Relaxed structures from a DFT study of interstitial Al in Bi2Te3 (R-3m)

They can include metastable forms and reference structures, such as a clean host or a free molecule. Learned potentials proposed many of the starting structures, and made any amorphous part.

A periodic cell (AlBi38Te57, charge +1), relaxed in r2SCAN+rVV10:
96
Lattice="-4.3949 10.1496 -10.4599 -15.3822 3.8061 0 -4.3949 12.687 10.4599" pbc="T T T"
Bi -17.615 12.7 -8.431
Bi -13.2 12.69 -8.437
Bi -8.795 12.676 -8.446
Te -17.671 15.269 -6.76
Te -8.732 15.273 -6.769
Te -4.408 7.617 -6.697
Te -15.407 11.421 -6.724
Te -10.996 11.412 -6.722
Te -6.611 11.429 -6.709
Te -13.201 15.246 -6.733
Te -13.205 9.671 -3.932
Te -15.789 14.198 -3.937
Te -10.562 14.21 -3.923
Te -10.977 6.284 -3.764
Te -6.619 6.343 -3.781
Te -17.591 10.142 -3.802
Te -4.46 10.15 -3.769
Te -8.811 10.156 -3.777
Bi -13.176 12.693 -3.84
Te -6.534 13.959 -3.755
Te -13.175 17.759 -3.763
Te -8.754 17.812 -3.754
Te -17.596 17.805 -3.75
Bi -4.406 5.084 -2.078
Bi -15.423 8.814 -2.077
Bi -10.995 8.822 -2.076
Bi -6.633 8.878 -2.053
Bi -17.644 12.696 -2.083
Bi -8.73 12.712 -2.056
Bi -15.407 16.531 -2.057
Bi -13.195 5.062 -2.044
Bi -8.78 5.054 -2.042
Bi -19.763 16.487 -2.029
Bi -10.927 16.546 -2.044
Bi -6.566 16.505 -2.038
Bi -17.571 20.323 -2.034
Bi -13.174 20.293 -2.046
Bi -8.782 20.324 -2.035
Al -13.167 12.689 -1.08
Te -11.043 11.448 -0.09
Te -15.3 11.455 -0.113
Te -13.171 15.146 -0.079
Te -0.028 0.012 0.001
Te -11.003 3.806 0
Te -6.595 3.804 -0.006
Te -2.252 3.813 -0.036
Te -13.206 7.618 -0.015
Te -8.808 7.607 0.012
Te -4.414 7.609 -0.026
Te -6.598 11.404 0.012
Te -17.565 15.174 -0.015
Te -8.781 15.226 0.005
Te -19.782 19.022 -0.002
Te -15.368 19.029 0.007
Te -10.991 19.041 0.019
Te -21.979 22.838 0.002
Te -17.587 22.848 0.011
Te -13.207 22.831 0.011
Bi -11.03 6.338 2.013
Bi -6.607 6.34 1.984
Bi -15.434 6.356 1.987
Bi -17.601 10.15 2.019
Bi -4.392 10.154 2.008
Bi -6.582 13.953 2.041
Bi -17.585 17.726 1.989
Bi -8.78 17.767 2.043
Bi -19.787 21.55 2.034
Bi -15.41 21.554 2.016
Bi -10.991 21.576 2.041
Bi -13.191 10.114 2.088
Bi -8.761 10.116 2.109
Bi -15.398 13.957 2.086
Bi -10.955 13.96 2.093
Bi -13.182 17.802 2.109
Te -15.404 8.888 3.744
Te -6.595 8.875 3.749
Te -19.77 16.477 3.743
Te -17.594 20.214 3.699
Te -11.001 8.865 3.777
Te -17.585 12.683 3.751
Te -13.179 12.678 3.772
Te -8.78 12.682 3.779
Te -15.392 16.484 3.763
Te -10.979 16.489 3.776
Te -6.595 16.487 3.764
Te -13.201 20.292 3.767
Te -15.368 11.424 6.696
Te -10.982 11.413 6.7
Te -6.594 11.409 6.69
Te -17.58 15.217 6.694
Te -13.188 15.213 6.693
Te -8.807 15.217 6.677
Te -19.817 18.967 6.688
Bi -6.628 13.941 8.405
Bi -15.381 13.96 8.411
Bi -10.987 13.954 8.408

A periodic cell (AlBi20Te30, charge +3), relaxed in r2SCAN+rVV10:
51
Lattice="-10.9873 3.8061 0 -2.1975 6.3435 -10.4599 -2.1975 -8.8809 -10.4599" pbc="T T T"
Te -4.404 -2.541 -20.891
Bi -13.158 -0.023 -18.875
Bi -8.753 -0.037 -18.829
Te -13.213 2.506 -17.158
Te -10.985 -1.286 -17.086
Te -6.62 -1.332 -17.074
Te -13.178 -2.519 -14.3
Te -8.807 -2.483 -14.284
Te -4.375 -2.452 -14.304
Te -10.995 1.298 -14.326
Te -13.133 5.106 -14.29
Te -6.603 1.403 -14.181
Te -8.649 5.065 -14.222
Bi -6.595 -3.757 -12.586
Bi -13.231 -0.001 -12.609
Bi -10.969 3.758 -12.583
Bi -11.01 -3.785 -12.507
Bi -8.911 -0.002 -12.534
Bi -4.326 0.028 -12.501
Bi -13.092 7.528 -12.476
Bi -6.543 3.824 -12.194
Te -8.774 -5.072 -10.494
Te -4.407 -5.116 -10.529
Te -6.629 -1.238 -10.519
Te -13.162 2.553 -10.528
Te -10.944 6.325 -10.478
Te -11.025 -1.25 -10.447
Te -8.806 2.524 -10.398
Te -4.352 2.511 -10.405
Te -6.574 6.386 -10.397
Bi -4.439 -2.552 -8.735
Bi -2.267 -6.503 -8.469
Bi -8.876 -2.451 -8.452
Bi -6.656 1.244 -8.425
Bi -2.071 1.273 -8.391
Bi -10.998 1.32 -8.341
Bi -4.384 5.027 -8.341
Bi -8.737 5.076 -8.318
Te -6.574 -3.758 -6.71
Te -2.333 -3.794 -6.704
Te -4.381 -0.131 -6.745
Te -8.834 -0.031 -6.636
Te -6.601 3.723 -6.624
Te -10.973 3.781 -6.599
Te -2.176 3.751 -6.637
Al -4.393 -2.539 -5.236
Te -4.362 2.6 -3.853
Te -2.208 -1.316 -3.759
Te -8.755 2.572 -3.772
Bi -2.227 1.306 -2.097
Bi -6.518 1.429 -1.998

A periodic cell (AlBi20Te30, charge +3), relaxed in HSE06:
51
Lattice="-10.9873 3.8061 0 -2.1975 6.3435 -10.4599 -2.1975 -8.8809 -10.4599" pbc="T T T"
Bi -13.126 -0.03 -18.869
Bi -8.761 0.022 -18.846
Te -13.219 2.468 -17.176
Te -10.953 -1.293 -17.132
Te -6.591 -1.323 -17.145
Te -13.131 -2.459 -14.267
Te -8.775 -2.503 -14.32
Te -4.378 -2.468 -14.283
Te -10.98 1.318 -14.321
Te -6.618 1.306 -14.257
Te -13.177 5.112 -14.312
Te -8.782 5.118 -14.254
Bi -10.943 -3.804 -12.555
Bi -6.603 -3.754 -12.573
Bi -8.845 -0.023 -12.613
Bi -13.177 0.086 -12.566
Bi -11.057 3.817 -12.637
Bi -4.429 0.002 -12.53
Bi -6.785 3.716 -12.477
Bi -13.004 7.471 -12.485
Te -13.168 -5.07 -10.45
Te -8.768 -5.083 -10.491
Te -4.395 -5.011 -10.466
Te -11.008 -1.288 -10.485
Te -6.614 -1.254 -10.49
Te -2.213 -1.259 -10.512
Te -4.389 2.554 -10.476
Te -10.928 6.312 -10.481
Te -8.882 2.51 -10.421
Te -6.554 6.349 -10.439
Bi -2.193 -6.603 -8.576
Bi -6.773 1.346 -8.616
Bi -2.195 1.335 -8.558
Bi -4.498 -2.505 -8.51
Bi -11.054 1.15 -8.504
Bi -8.564 5.219 -8.507
Bi -8.823 -2.572 -8.422
Bi -4.362 5.034 -8.365
Te -8.834 -0.031 -6.766
Te -11.019 3.743 -6.767
Te -6.621 -3.812 -6.699
Te -4.394 -0.015 -6.714
Te -2.173 3.743 -6.707
Te -6.604 3.762 -6.733
Te -2.297 -3.771 -6.63
Al -2.211 -1.261 -5.944
Te -8.743 2.556 -3.786
Te -4.333 2.621 -3.816
Te -2.203 -1.242 -3.363
Bi -6.522 1.326 -2.083
Bi -2.131 1.547 -2.026

A periodic cell (AlBi20Te30, charge +2, net moment 1 μB), relaxed in HSE06:
51
Lattice="-10.9873 3.8061 0 -2.1975 6.3435 -10.4599 -2.1975 -8.8809 -10.4599" pbc="T T T"
Bi -13.163 -0.026 -18.891
Bi -8.781 -0.04 -18.847
Te -13.216 2.505 -17.175
Te -10.992 -1.301 -17.128
Te -6.619 -1.323 -17.111
Te -13.172 -2.503 -14.26
Te -8.804 -2.478 -14.263
Te -4.376 -2.463 -14.274
Te -10.982 1.302 -14.3
Te -13.142 5.113 -14.26
Te -8.662 5.109 -14.191
Te -6.595 1.371 -14.123
Bi -6.595 -3.769 -12.585
Bi -13.216 0.018 -12.585
Bi -10.97 3.778 -12.594
Bi -11.003 -3.779 -12.494
Bi -8.887 -0.007 -12.521
Bi -4.337 0.025 -12.487
Bi -13.11 7.565 -12.49
Bi -6.561 3.838 -12.199
Te -8.776 -5.065 -10.476
Te -4.406 -5.12 -10.536
Te -6.622 -1.243 -10.511
Te -13.148 2.553 -10.513
Te -10.95 6.348 -10.481
Te -11.019 -1.272 -10.445
Te -8.821 2.524 -10.414
Te -4.359 2.513 -10.415
Te -2.204 6.335 -10.45
Te -6.573 6.391 -10.389
Bi -4.421 -2.567 -8.728
Bi -2.239 -6.474 -8.462
Bi -8.86 -2.489 -8.436
Bi -6.643 1.245 -8.439
Bi -2.095 1.277 -8.406
Bi -10.998 1.299 -8.333
Bi -4.385 5.039 -8.34
Bi -8.753 5.059 -8.342
Te -4.385 -0.102 -6.803
Te -6.534 -3.758 -6.725
Te -2.32 -3.84 -6.736
Te -8.827 -0.036 -6.667
Te -6.604 3.733 -6.653
Te -2.177 3.748 -6.663
Te -10.987 3.775 -6.626
Al -4.39 -2.539 -5.234
Te -8.752 2.572 -3.75
Te -4.361 2.592 -3.814
Te -2.25 -1.314 -3.742
Bi -2.198 1.312 -2.078
Bi -6.545 1.399 -2.004

A periodic cell (AlBi20Te30, charge +1), relaxed in HSE06:
51
Lattice="-10.9873 3.8061 0 -2.1975 6.3435 -10.4599 -2.1975 -8.8809 -10.4599" pbc="T T T"
Te -4.417 -2.567 -20.841
Bi -13.222 -0.04 -18.855
Bi -8.815 -0.019 -18.89
Te -13.277 2.493 -17.168
Te -11.011 -1.34 -17.097
Te -6.622 -1.278 -17.147
Te -8.812 -3.012 -14.399
Te -11.334 1.532 -14.352
Te -6.172 1.546 -14.277
Te -13.175 -2.503 -14.203
Te -4.432 -2.491 -14.194
Bi -8.748 -0.009 -14.249
Te -8.732 5.09 -14.188
Te -13.133 5.103 -14.129
Bi -11.008 -3.886 -12.519
Bi -6.626 -3.876 -12.504
Bi -13.235 0.037 -12.507
Bi -6.501 3.883 -12.46
Bi -4.342 0.009 -12.434
Bi -10.961 3.829 -12.445
Bi -13.172 7.598 -12.434
Al -8.758 -0.027 -11.493
Te -6.655 -1.295 -10.483
Te -10.932 -1.242 -10.522
Te -8.71 2.427 -10.496
Te -8.822 -5.102 -10.427
Te -4.427 -5.061 -10.423
Te -13.16 2.52 -10.399
Te -4.38 2.511 -10.368
Te -10.956 6.308 -10.375
Te -6.589 6.352 -10.383
Bi -2.236 -6.393 -8.383
Bi -10.953 1.267 -8.357
Bi -4.389 5.02 -8.356
Bi -8.822 -2.589 -8.344
Bi -4.333 -2.572 -8.308
Bi -6.552 1.209 -8.324
Bi -2.174 1.237 -8.349
Bi -8.767 5.07 -8.282
Te -6.631 -3.844 -6.667
Te -2.149 -3.814 -6.707
Te -8.809 -0.075 -6.634
Te -4.388 -0.068 -6.609
Te -10.977 3.742 -6.622
Te -6.593 3.665 -6.64
Te -2.217 3.747 -6.629
Te -2.107 -1.199 -3.699
Te -8.795 2.48 -3.725
Te -4.362 2.516 -3.741
Bi -6.578 1.243 -1.998
Bi -2.176 1.303 -1.994

A periodic cell (AlBi20Te30, net moment 1 μB), relaxed in HSE06:
51
Lattice="-10.9873 3.8061 0 -2.1975 6.3435 -10.4599 -2.1975 -8.8809 -10.4599" pbc="T T T"
Bi -13.167 -0.03 -18.89
Bi -8.828 0.007 -18.855
Te -10.989 -1.324 -17.151
Te -13.222 2.512 -17.161
Te -6.629 -1.296 -17.12
Te -8.799 -2.491 -14.265
Te -4.388 -2.467 -14.291
Te -10.985 1.316 -14.307
Te -13.161 5.135 -14.261
Te -13.177 -2.479 -14.234
Te -6.603 1.335 -14.114
Bi -6.585 -3.793 -12.596
Bi -13.197 0.039 -12.559
Bi -10.968 3.802 -12.628
Bi -10.999 -3.776 -12.496
Bi -8.871 -0.007 -12.51
Bi -4.361 0.029 -12.506
Bi -13.131 7.642 -12.49
Bi -6.577 3.878 -12.188
Te -8.781 -5.069 -10.477
Te -4.405 -5.133 -10.545
Te -11.029 -1.292 -10.466
Te -6.628 -1.246 -10.512
Te -13.129 2.564 -10.487
Te -10.939 6.368 -10.46
Te -8.839 2.513 -10.439
Te -4.353 2.516 -10.414
Te -2.201 6.338 -10.45
Te -6.576 6.403 -10.381
Bi -4.404 -2.607 -8.739
Bi -2.216 -6.437 -8.429
Bi -8.838 -2.566 -8.436
Bi -6.62 1.242 -8.42
Bi -2.111 1.276 -8.416
Bi -8.772 5.039 -8.367
Bi -10.999 1.276 -8.299
Bi -4.396 5.063 -8.33
Te -4.378 -0.065 -6.812
Te -2.309 -3.848 -6.702
Te -6.48 -3.737 -6.691
Te -8.806 -0.058 -6.665
Te -2.182 3.76 -6.661
Te -6.595 3.738 -6.635
Te -10.983 3.761 -6.619
Al -4.389 -2.539 -5.233
Te -2.303 -1.336 -3.776
Te -6.473 -1.226 -3.766
Te -8.747 2.563 -3.766
Te -4.353 2.566 -3.804
Bi -2.153 1.264 -2.071
Bi -6.568 1.362 -2.038

A periodic cell (AlBi20Te30, charge -1), relaxed in HSE06:
51
Lattice="-10.9873 3.8061 0 -2.1975 6.3435 -10.4599 -2.1975 -8.8809 -10.4599" pbc="T T T"
Te -4.392 -2.521 -20.888
Bi -13.169 -0.027 -18.879
Bi -8.867 0.043 -18.86
Te -10.987 -1.339 -17.159
Te -6.641 -1.284 -17.121
Te -13.225 2.521 -17.142
Te -8.79 -2.513 -14.271
Te -4.396 -2.469 -14.314
Te -10.997 1.321 -14.308
Te -13.166 5.153 -14.259
Te -13.18 -2.464 -14.226
Te -6.61 1.326 -14.156
Bi -6.574 -3.807 -12.601
Bi -10.975 3.801 -12.638
Bi -10.998 -3.778 -12.507
Bi -13.194 0.046 -12.536
Bi -8.868 -0.009 -12.513
Bi -4.37 0.032 -12.533
Bi -13.134 7.7 -12.474
Bi -6.576 3.899 -12.191
Te -8.787 -5.09 -10.499
Te -4.404 -5.137 -10.534
Te -11.03 -1.299 -10.49
Te -6.632 -1.25 -10.505
Te -8.831 2.498 -10.459
Te -13.136 2.579 -10.466
Te -4.349 2.519 -10.42
Te -10.939 6.376 -10.437
Te -6.577 6.407 -10.393
Bi -4.404 -2.63 -8.736
Bi -8.836 -2.624 -8.453
Bi -2.215 -6.435 -8.394
Bi -6.61 1.237 -8.393
Bi -2.114 1.278 -8.412
Bi -8.774 5.033 -8.39
Bi -10.992 1.277 -8.288
Bi -4.407 5.076 -8.326
Te -4.372 -0.057 -6.769
Te -2.305 -3.817 -6.66
Te -8.801 -0.077 -6.667
Te -2.191 3.783 -6.656
Te -6.439 -3.725 -6.639
Te -6.585 3.74 -6.612
Te -10.971 3.756 -6.617
Al -4.39 -2.54 -5.233
Te -6.477 -1.257 -3.806
Te -2.345 -1.348 -3.828
Te -8.744 2.555 -3.785
Te -4.341 2.554 -3.806
Bi -2.114 1.229 -2.067
Bi -6.569 1.361 -2.073

A periodic cell (AlBi20Te30, charge +3), relaxed in DD-RSH-CAM:
51
Lattice="-10.9873 3.8061 0 -2.1975 6.3435 -10.4599 -2.1975 -8.8809 -10.4599" pbc="T T T"
Te -15.365 1.268 -20.911
Bi -13.128 -0.032 -18.859
Bi -8.762 0.022 -18.837
Te -13.224 2.468 -17.152
Te -10.956 -1.299 -17.105
Te -6.591 -1.324 -17.117
Te -13.125 -2.456 -14.296
Te -8.77 -2.499 -14.347
Te -4.375 -2.465 -14.311
Te -10.978 1.324 -14.348
Te -6.617 1.31 -14.284
Te -13.178 5.115 -14.341
Bi -10.941 -3.804 -12.565
Bi -6.601 -3.755 -12.584
Bi -8.844 -0.021 -12.623
Bi -13.175 0.083 -12.577
Bi -11.054 3.82 -12.648
Bi -4.428 0.004 -12.542
Bi -6.788 3.715 -12.48
Bi -13.002 7.469 -12.491
Te -8.768 -5.082 -10.49
Te -4.397 -5.008 -10.466
Te -11.007 -1.29 -10.486
Te -6.618 -1.255 -10.492
Te -2.214 -1.259 -10.512
Te -4.39 2.557 -10.479
Te -10.921 6.312 -10.48
Te -8.892 2.511 -10.422
Te -6.546 6.355 -10.442
Bi -2.197 -6.594 -8.569
Bi -6.768 1.343 -8.609
Bi -4.499 -2.507 -8.501
Bi -11.057 1.148 -8.495
Bi -2.196 1.335 -8.549
Bi -8.567 5.214 -8.501
Bi -8.823 -2.571 -8.412
Bi -4.366 5.035 -8.356
Te -6.625 -3.817 -6.67
Te -8.833 -0.031 -6.738
Te -4.405 -0.017 -6.693
Te -11.01 3.743 -6.748
Te -2.176 3.74 -6.679
Te -6.609 3.755 -6.706
Te -2.302 -3.783 -6.607
Al -2.211 -1.261 -5.94
Te -6.58 -1.219 -3.822
Te -8.743 2.559 -3.812
Te -4.329 2.624 -3.845
Te -2.202 -1.242 -3.359
Bi -6.519 1.326 -2.093
Bi -2.128 1.548 -2.033

A periodic cell (AlBi20Te30, charge +2, net moment 1 μB), relaxed in DD-RSH-CAM:
51
Lattice="-10.9873 3.8061 0 -2.1975 6.3435 -10.4599 -2.1975 -8.8809 -10.4599" pbc="T T T"
Bi -13.163 -0.03 -18.885
Bi -8.785 -0.032 -18.84
Te -10.993 -1.306 -17.097
Te -6.625 -1.33 -17.088
Te -13.222 2.493 -17.15
Te -13.172 -2.499 -14.287
Te -8.801 -2.474 -14.293
Te -4.371 -2.453 -14.307
Te -10.978 1.308 -14.325
Te -13.146 5.119 -14.285
Te -8.67 5.118 -14.213
Te -6.595 1.363 -14.138
Bi -6.59 -3.765 -12.592
Bi -13.212 0.019 -12.592
Bi -10.973 3.78 -12.598
Bi -11.002 -3.775 -12.499
Bi -8.889 -0.011 -12.524
Bi -4.336 0.022 -12.49
Bi -13.11 7.567 -12.496
Bi -6.556 3.842 -12.214
Te -8.775 -5.06 -10.477
Te -4.407 -5.126 -10.54
Te -6.627 -1.244 -10.511
Te -13.147 2.549 -10.507
Te -10.94 6.35 -10.483
Te -11.031 -1.269 -10.442
Te -8.823 2.528 -10.421
Te -4.354 2.511 -10.415
Te -2.204 6.33 -10.449
Te -6.573 6.393 -10.387
Bi -4.423 -2.571 -8.712
Bi -2.243 -6.469 -8.454
Bi -8.861 -2.49 -8.431
Bi -6.648 1.248 -8.437
Bi -2.094 1.278 -8.403
Bi -10.995 1.299 -8.328
Bi -4.389 5.034 -8.333
Bi -8.757 5.059 -8.336
Te -4.39 -0.091 -6.787
Te -2.308 -3.851 -6.711
Te -6.553 -3.76 -6.697
Te -8.824 -0.04 -6.639
Te -6.61 3.725 -6.623
Te -2.177 3.741 -6.633
Te -10.989 3.77 -6.602
Al -4.39 -2.539 -5.233
Te -2.229 -1.312 -3.772
Te -8.745 2.581 -3.774
Te -4.355 2.602 -3.84
Bi -2.197 1.302 -2.087
Bi -6.538 1.393 -2.013

A periodic cell (AlBi20Te30, charge +1), relaxed in DD-RSH-CAM:
51
Lattice="-10.9873 3.8061 0 -2.1975 6.3435 -10.4599 -2.1975 -8.8809 -10.4599" pbc="T T T"
Te -4.418 -2.567 -20.843
Bi -8.818 -0.02 -18.88
Bi -13.222 -0.04 -18.846
Te -11.016 -1.343 -17.071
Te -6.628 -1.284 -17.122
Te -13.284 2.489 -17.146
Te -8.833 2.499 -17.108
Te -8.81 -3.017 -14.422
Te -11.336 1.54 -14.372
Bi -8.746 -0.008 -14.267
Te -6.166 1.553 -14.293
Te -13.171 -2.5 -14.23
Te -4.43 -2.487 -14.221
Te -13.128 5.104 -14.155
Te -8.729 5.094 -14.215
Bi -11.009 -3.886 -12.525
Bi -6.623 -3.875 -12.511
Bi -13.234 0.034 -12.514
Bi -10.956 3.831 -12.45
Bi -6.5 3.887 -12.465
Bi -4.34 0.006 -12.441
Bi -13.17 7.598 -12.444
Al -8.757 -0.027 -11.499
Te -6.651 -1.298 -10.48
Te -10.935 -1.242 -10.52
Te -8.708 2.431 -10.495
Te -8.823 -5.1 -10.428
Te -4.427 -5.061 -10.425
Te -13.158 2.519 -10.399
Te -4.38 2.51 -10.37
Te -10.955 6.308 -10.375
Te -6.59 6.352 -10.383
Bi -2.239 -6.389 -8.375
Bi -8.827 -2.586 -8.337
Bi -4.334 -2.572 -8.299
Bi -6.554 1.205 -8.316
Bi -2.176 1.238 -8.339
Bi -10.95 1.266 -8.347
Bi -4.391 5.021 -8.347
Bi -8.767 5.067 -8.274
Te -2.147 -3.816 -6.683
Te -8.809 -0.079 -6.604
Te -4.391 -0.071 -6.582
Te -10.979 3.741 -6.596
Te -6.594 3.658 -6.614
Te -2.218 3.745 -6.603
Te -8.793 2.483 -3.753
Te -4.36 2.521 -3.769
Te -2.106 -1.196 -3.725
Bi -6.577 1.244 -2.009
Bi -2.175 1.303 -2.004

A periodic cell (AlBi20Te30, net moment 1 μB), relaxed in DD-RSH-CAM:
51
Lattice="-10.9873 3.8061 0 -2.1975 6.3435 -10.4599 -2.1975 -8.8809 -10.4599" pbc="T T T"
Bi -13.167 -0.031 -18.877
Bi -8.823 0.006 -18.844
Te -10.988 -1.328 -17.11
Te -6.629 -1.301 -17.082
Te -13.219 2.506 -17.126
Te -13.177 -2.476 -14.274
Te -8.798 -2.48 -14.301
Te -4.39 -2.462 -14.331
Te -10.982 1.324 -14.346
Te -13.168 5.141 -14.293
Te -6.595 1.341 -14.138
Bi -6.585 -3.793 -12.609
Bi -13.195 0.039 -12.575
Bi -10.967 3.805 -12.641
Bi -10.998 -3.775 -12.508
Bi -8.872 -0.008 -12.52
Bi -4.357 0.024 -12.513
Bi -13.126 7.635 -12.498
Bi -6.572 3.878 -12.198
Te -8.781 -5.064 -10.476
Te -4.403 -5.136 -10.548
Te -11.034 -1.29 -10.468
Te -6.631 -1.246 -10.515
Te -13.126 2.56 -10.486
Te -2.201 6.334 -10.451
Te -10.934 6.367 -10.458
Te -8.842 2.518 -10.441
Te -4.35 2.515 -10.411
Te -6.578 6.406 -10.379
Bi -4.409 -2.608 -8.729
Bi -2.216 -6.442 -8.421
Bi -8.842 -2.56 -8.428
Bi -6.623 1.246 -8.413
Bi -2.11 1.278 -8.406
Bi -8.774 5.039 -8.351
Bi -10.999 1.272 -8.285
Bi -4.397 5.061 -8.316
Te -4.386 -0.072 -6.789
Te -2.31 -3.865 -6.672
Te -6.494 -3.743 -6.659
Te -8.8 -0.065 -6.633
Te -6.593 3.732 -6.595
Te -10.986 3.753 -6.579
Te -2.183 3.751 -6.625
Al -4.39 -2.539 -5.233
Te -2.289 -1.331 -3.808
Te -6.472 -1.207 -3.795
Te -8.749 2.57 -3.8
Te -4.353 2.571 -3.843
Bi -2.158 1.264 -2.083
Bi -6.569 1.368 -2.045

A periodic cell (AlBi20Te30, charge -1), relaxed in DD-RSH-CAM:
51
Lattice="-10.9873 3.8061 0 -2.1975 6.3435 -10.4599 -2.1975 -8.8809 -10.4599" pbc="T T T"
Te -4.396 -2.541 -20.9
Bi -13.164 -0.029 -18.865
Bi -8.831 0.034 -18.84
Te -10.976 -1.339 -17.098
Te -6.629 -1.295 -17.07
Te -13.216 2.508 -17.102
Te -4.404 -2.461 -14.366
Te -10.994 1.34 -14.376
Te -13.191 -2.464 -14.288
Te -8.797 -2.485 -14.312
Te -13.18 5.153 -14.3
Te -6.601 1.35 -14.169
Bi -10.966 3.809 -12.658
Bi -6.581 -3.797 -12.617
Bi -13.19 0.048 -12.575
Bi -11.004 -3.776 -12.52
Bi -8.874 -0.006 -12.524
Bi -4.365 0.024 -12.538
Bi -13.126 7.665 -12.489
Bi -6.565 3.899 -12.199
Te -4.398 -5.147 -10.552
Te -8.783 -5.069 -10.487
Te -11.038 -1.29 -10.489
Te -6.638 -1.246 -10.521
Te -13.132 2.562 -10.476
Te -8.836 2.514 -10.449
Te -4.343 2.515 -10.405
Te -10.931 6.367 -10.437
Te -6.584 6.417 -10.375
Bi -4.415 -2.629 -8.727
Bi -2.208 -6.442 -8.399
Bi -8.843 -2.589 -8.437
Bi -6.615 1.245 -8.389
Bi -2.107 1.275 -8.401
Bi -8.778 5.029 -8.351
Bi -11 1.269 -8.268
Bi -4.4 5.068 -8.309
Te -4.38 -0.081 -6.756
Te -2.306 -3.861 -6.63
Te -6.478 -3.732 -6.608
Te -8.787 -0.076 -6.625
Te -6.577 3.731 -6.562
Te -2.185 3.756 -6.613
Te -10.974 3.736 -6.549
Al -4.391 -2.54 -5.232
Te -2.307 -1.341 -3.859
Te -4.352 2.566 -3.856
Te -6.477 -1.214 -3.837
Te -8.753 2.568 -3.824
Bi -2.149 1.238 -2.087
Bi -6.577 1.368 -2.069
